Relaxed structures: MgSiP2

In MgSiP2, every P atom was replaced by As or Sb. Each began in the structure of MgSiP2, and the atoms and the lattice relaxed within its symmetry.

MgSiSb2 (Pna21), relaxed in PBE (Quantum ESPRESSO):
{"group": "Pna2_1", "cell": {"a": 7.56, "b": 9.027, "c": 7.271}, "sites": [["Mg", "4a", 0.0915, 0.6207, 0.9981], ["Sb", "4a", 0.06, 0.1134, 0.3598], ["Sb", "4a", 0.1011, 0.6378, 0.3888], ["Si", "4a", 0.0702, 0.1273, 0.9993]]}

MgSiAs2 (Pna21), held on the lattice of MgSiP2, relaxed in PBE (Quantum ESPRESSO):
{"group": "Pna2_1", "cell": {"a": 6.613, "b": 8.083, "c": 6.379}, "sites": [["As", "4a", 0.0461, 0.118, 0.3629], ["As", "4a", 0.0967, 0.6449, 0.3876], ["Mg", "4a", 0.0953, 0.6116, 0.9937], ["Si", "4a", 0.0735, 0.124, 0.0018]]}
